Ra2MgCaSe4 (P2/m)

This crystal was modelled from Ba2SrCaSe4 (P2/m) by replacing Sr by Mg, then replacing Ba by Ra.

Our DFT code relaxed the cell in r2SCAN, with our DFT code's soft PAW datasets, plane waves to 540 eV, Gaussian smearing of 0.02 eV. That geometry also served for the hybrid HSE06 (VASP). A copy was also relaxed with PBEsol (our DFT code).

Computing times, on virtual CPUs of a shared AMD EPYC server
Method | k-points | One run
r2SCAN (our DFT code) | 4×6×4 | 95 s on 1 CPU
PBEsol (our DFT code) | 4×6×4 | 65 s on 1 CPU
r2SCAN+D3(BJ) (our DFT code) | 4×6×4 | 54 s on 1 CPU
mTASK (VASP) | 4×6×4 | not given
M06-SX (VASP) | 2×3×2 | not given
HSE06 (VASP) | 2×3×2 | not given
One run is the wall time to compute the 8-atom cell from scratch, at fixed geometry with those k-points, plus any analysis of its bands, orbitals and charges, which differs between methods.

Spin-orbit coupling is left out of the properties listed below, though the crystal holds Ra.

The crystal is monoclinic (P2/m). Its primitive cell in extended XYZ format, in Å:
8
Lattice="7.6701 0 -0.0031 0 4.4222 0 -2.558 0 7.3206" pbc="T T T"
Ca 2.556 0 3.659
Se -0.06 0 5.159
Se 5.172 0 2.159
Se 1.223 2.211 2.123
Se 3.889 2.211 5.194
Mg -1.279 2.211 3.66
Ra 0 0 0
Ra 3.835 2.211 -0.002

Ra has 6 Se at 3.30 to 3.37 Å; Ca has 6 Se at 3.00 to 3.02 Å; Mg has 6 Se at 2.94 Å.

Band gap (eV): r2SCAN gives 2.24, HSE06 gives 2.59, PBEsol gives 1.67
Formation energy (eV/atom): r2SCAN gives −1.948, PBEsol gives −1.685
Volume per atom (Å³): r2SCAN gives 31.03, PBEsol gives 29.94
Mean static permittivity: r2SCAN gives 19.6, PBEsol gives 17.6
Bulk modulus (GPa): PBEsol gives 45
Harmonic-mean hole mass (m_e): r2SCAN gives 0.41, PBEsol gives 0.34

In r2SCAN the gap is nearly direct; the valence edge is mainly Se p; the conduction edge is mainly Ra d. mTASK in the program VASP disagrees on the band gap, giving 3.74 eV.

At 0 K, r2SCAN finds no imaginary vibration at the zone centre.